Relaxed structures: Y6Si2SbTe3

In Y6Si2SbTe3, one Si atom in 6 was replaced by Ga, Ge or In. All runs used one cell of 36 atoms, in which the atoms and the lattice relaxed.

Y6Si2SbTe3 (P-1), relaxed in r2SCAN:
{"group": "P-1", "cell": {"a": 4.278, "b": 8.69, "c": 9.664, "alpha": 103.69, "beta": 102.76, "gamma": 90.02}, "sites": [["Sb", "1a", 0, 0, 0], ["Si", "2i", 0.3323, 0.6645, 0.6645], ["Te", "1c", 0, 0.5, 0], ["Te", "2i", 0.3366, 0.166, 0.6733], ["Y", "2i", 0.1674, 0.1109, 0.335], ["Y", "2i", 0.1746, 0.5664, 0.3491], ["Y", "2i", 0.4883, 0.7495, 0.9766]]}

Y6Si2SbTe3 (P-1), relaxed in PBEsol:
{"group": "P-1", "cell": {"a": 4.215, "b": 8.556, "c": 9.514, "alpha": 103.57, "beta": 102.78, "gamma": 90.02}, "sites": [["Sb", "1a", 0, 0, 0], ["Si", "2i", 0.332, 0.6641, 0.664], ["Te", "1c", 0, 0.5, 0], ["Te", "2i", 0.3372, 0.166, 0.6743], ["Y", "2i", 0.1677, 0.1092, 0.3356], ["Y", "2i", 0.1738, 0.568, 0.3472], ["Y", "2i", 0.4888, 0.7488, 0.9776]]}

Ga substituting for Si in Y6Si2SbTe3 (P-1), 1 in 6, relaxed in r2SCAN:
36
Lattice="-2.1084 4.2842 8.4402 -7.3285 2.1405 -8.4332 -9.4347 -6.4214 0.0043" pbc="T T T"
Sb -7.328 2.141 -8.428
Te -10.764 0 -7.03
Si -14.307 -2.137 -5.604
Y -11.523 -2.139 -4.784
Te -8.381 2.142 -4.211
Y -14.66 -0.002 -3.651
Y -5.241 2.14 -3.643
Ga -11.895 -4.281 -2.829
Si -11.892 0.005 -2.827
Y -9.118 -4.28 -2.111
Y -9.132 -0.003 -2.106
Y -9.134 4.288 -2.104
Te -15.449 -2.132 -1.388
Te -6.013 -0.004 -1.393
Y -12.369 -2.141 -0.916
Y -2.933 0 -0.92
Y -12.364 2.141 -0.93
Sb -9.436 -2.139 0.008
Sb -9.437 2.142 0.003
Y -6.513 -2.142 0.934
Y -15.947 0.004 0.947
Y -6.51 2.148 0.939
Te -12.866 0.003 1.396
Te -3.438 2.141 1.416
Y -9.737 -4.278 2.118
Y -9.745 0 2.115
Y -9.74 4.284 2.119
Si -6.979 0.003 2.835
Si -6.98 4.279 2.832
Y -13.631 -2.139 3.655
Y -4.209 0.003 3.663
Te -10.478 -2.141 4.222
Te -10.478 2.146 4.222
Y -7.333 2.146 4.783
Si -4.566 2.139 5.613
Te -8.11 0.002 7.039

Ga substituting for Si in Y6Si2SbTe3 (P-1), 1 in 6, relaxed in PBEsol:
36
Lattice="-2.0706 4.2155 8.3113 -7.2175 2.1078 -8.3103 -9.2844 -6.3177 -0.0008" pbc="T T T"
Te -10.588 0.001 -6.93
Si -14.076 -2.103 -5.522
Y -11.319 -2.089 -4.743
Te -8.255 2.108 -4.154
Y -14.451 -0.001 -3.592
Y -5.197 2.107 -3.583
Ga -11.711 -4.21 -2.795
Si -11.71 0.002 -2.793
Y -8.938 -4.211 -2.084
Y -8.974 -0.004 -2.085
Y -8.979 4.222 -2.085
Te -15.212 -2.097 -1.376
Te -5.926 -0.002 -1.375
Y -12.186 -2.089 -0.88
Y -2.899 -0.016 -0.881
Y -12.175 2.109 -0.91
Sb -9.29 -2.107 0.002
Sb -0.002 0.003 0.003
Sb -9.287 2.109 -0.003
Y -6.404 -2.106 0.904
Y -15.688 0.006 0.91
Y -6.399 2.113 0.908
Te -12.654 0.008 1.371
Te -3.372 2.104 1.388
Y -9.591 -4.21 2.089
Y -9.6 0.002 2.082
Y -9.595 4.217 2.086
Si -6.863 0.003 2.791
Si -6.861 4.215 2.79
Y -13.39 -2.117 3.565
Y -4.123 0.003 3.592
Te -10.312 -2.104 4.152
Te -10.312 2.112 4.151
Y -7.237 2.113 4.718
Si -4.495 2.11 5.522
Te -7.983 0.003 6.929

Ge substituting for Si in Y6Si2SbTe3 (P-1), 1 in 6, relaxed in r2SCAN:
36
Lattice="-2.1038 4.2815 8.4327 -7.3252 2.1407 -8.4295 -9.4261 -6.418 0.0017" pbc="T T T"
Te -10.755 0.001 -7.029
Si -14.295 -2.137 -5.6
Y -11.528 -2.13 -4.776
Te -8.377 -2.139 -4.213
Te -8.377 2.141 -4.215
Y -14.654 0.004 -3.652
Y -5.232 2.14 -3.659
Ge -11.882 -4.278 -2.824
Si -11.885 0.003 -2.825
Y -9.108 -4.278 -2.105
Y -9.121 0.003 -2.11
Y -9.122 4.281 -2.109
Te -15.425 -2.137 -1.397
Te -5.997 0.001 -1.399
Y -12.353 -2.128 -0.926
Y -2.926 -0.009 -0.929
Y -12.352 2.142 -0.931
Sb -9.427 -2.137 0.002
Sb 0 -0.001 0
Sb -9.428 2.142 0.003
Y -6.504 -2.137 0.936
Y -15.931 0.004 0.938
Y -6.504 2.141 0.935
Te -12.858 0.005 1.406
Te -3.43 2.14 1.399
Y -9.733 -4.277 2.114
Y -9.733 0.003 2.116
Y -9.735 4.281 2.114
Si -6.97 0.002 2.83
Si -6.972 4.281 2.83
Y -13.63 -2.144 3.654
Y -4.203 0.002 3.656
Te -10.479 -2.137 4.219
Y -7.329 2.141 4.777
Si -4.561 2.141 5.604
Te -8.099 0.003 7.035

Ge substituting for Si in Y6Si2SbTe3 (P-1), 1 in 6, relaxed in PBEsol:
36
Lattice="-2.0623 4.2186 8.3052 -7.2189 2.1079 -8.311 -9.2797 -6.3245 -0.0079" pbc="T T T"
Te -10.584 -0.001 -6.934
Si -14.073 -2.107 -5.528
Y -11.333 -2.099 -4.729
Te -8.25 -2.108 -4.159
Te -8.251 2.109 -4.16
Y -14.448 0.002 -3.6
Y -5.174 2.108 -3.597
Ge -11.704 -4.216 -2.796
Si -11.707 0.002 -2.798
Y -8.956 -4.216 -2.088
Y -8.97 0.002 -2.093
Y -8.971 4.216 -2.093
Te -15.196 -2.107 -1.391
Te -5.915 0 -1.384
Y -12.171 -2.097 -0.91
Y -2.89 -0.012 -0.905
Y -12.168 2.109 -0.916
Sb -9.281 -2.106 -0.007
Sb 0 -0.001 0
Sb -9.28 2.109 -0.006
Y -6.392 -2.106 0.902
Y -15.672 0.002 0.896
Y -6.392 2.109 0.902
Te -12.646 0.004 1.373
Te -3.364 2.107 1.374
Y -9.59 -4.215 2.078
Y -9.59 0.002 2.08
Y -9.591 4.217 2.079
Si -6.855 0.001 2.784
Si -6.855 4.217 2.784
Y -13.395 -2.115 3.573
Y -4.115 0.002 3.585
Te -10.312 -2.107 4.145
Y -7.23 2.108 4.711
Si -4.489 2.108 5.513
Te -7.974 0.002 6.923

In substituting for Si in Y6Si2SbTe3 (P-1), 1 in 6, relaxed in r2SCAN:
36
Lattice="-2.1109 4.2966 8.453 -7.347 2.1484 -8.4493 -9.4545 -6.4399 0.0021" pbc="T T T"
Sb -7.347 2.148 -8.443
Te -10.793 -0.002 -7.042
Si -14.344 -2.137 -5.621
Y -11.543 -2.07 -4.839
Te -8.43 2.149 -4.235
Y -14.694 0 -3.667
Y -5.34 2.147 -3.676
In -11.914 -4.292 -2.832
Si -11.92 0.016 -2.833
Y -9.013 -4.293 -2.084
Y -9.151 -0.003 -2.112
Y -9.154 4.302 -2.111
Te -15.488 -2.133 -1.394
Te -6.031 -0.007 -1.398
Y -12.415 -2.06 -0.855
Y -2.952 -0.083 -0.871
Y -12.374 2.147 -0.937
Sb -9.464 -2.142 0.006
Sb -9.452 2.147 -0.002
Y -6.543 -2.142 0.934
Y -6.531 2.152 0.937
Y -15.989 0.002 0.951
Te -12.898 0.03 1.415
Te -3.445 2.126 1.397
Y -9.752 -4.287 2.117
Y -9.763 0.003 2.116
Y -9.752 4.293 2.116
Si -6.999 0.005 2.837
Si -6.995 4.288 2.83
Y -13.648 -2.22 3.598
Y -4.232 0.005 3.667
Te -10.497 -2.149 4.224
Te -10.496 2.156 4.225
Y -7.348 2.153 4.782
Si -4.573 2.136 5.619
Te -8.088 0.002 7.06

In substituting for Si in Y6Si2SbTe3 (P-1), 1 in 6, relaxed in PBEsol:
36
Lattice="-2.0736 4.2286 8.3231 -7.236 2.1152 -8.3245 -9.306 -6.3385 -0.0023" pbc="T T T"
Te -10.618 -0.003 -6.94
Si -14.112 -2.108 -5.532
Y -11.341 -2.02 -4.79
Te -8.314 2.114 -4.179
Y -14.486 0.001 -3.605
Y -5.301 2.114 -3.615
In -11.732 -4.225 -2.796
Si -11.74 0.012 -2.795
Y -8.832 -4.225 -2.059
Y -8.994 -0.004 -2.089
Y -9 4.235 -2.092
Te -15.252 -2.101 -1.38
Te -5.943 -0.005 -1.381
Y -12.181 2.116 -0.91
Y -12.236 -2.008 -0.815
Y -2.92 -0.102 -0.838
Sb -9.321 -2.114 -0.002
Sb -0.005 0.004 0
Sb -9.299 2.115 -0.007
Y -6.433 -2.109 0.905
Y -15.732 0.004 0.916
Y -6.418 2.116 0.909
Te -12.69 0.039 1.403
Te -3.375 2.084 1.358
Y -9.607 -4.221 2.089
Y -9.62 0.003 2.082
Y -9.612 4.227 2.082
Si -6.886 0.003 2.792
Si -6.877 4.226 2.791
Y -13.409 -2.202 3.506
Y -4.149 0.002 3.591
Te -10.335 -2.113 4.152
Te -10.334 2.121 4.154
Y -7.253 2.119 4.716
Si -4.502 2.107 5.524
Te -7.952 0.002 6.953
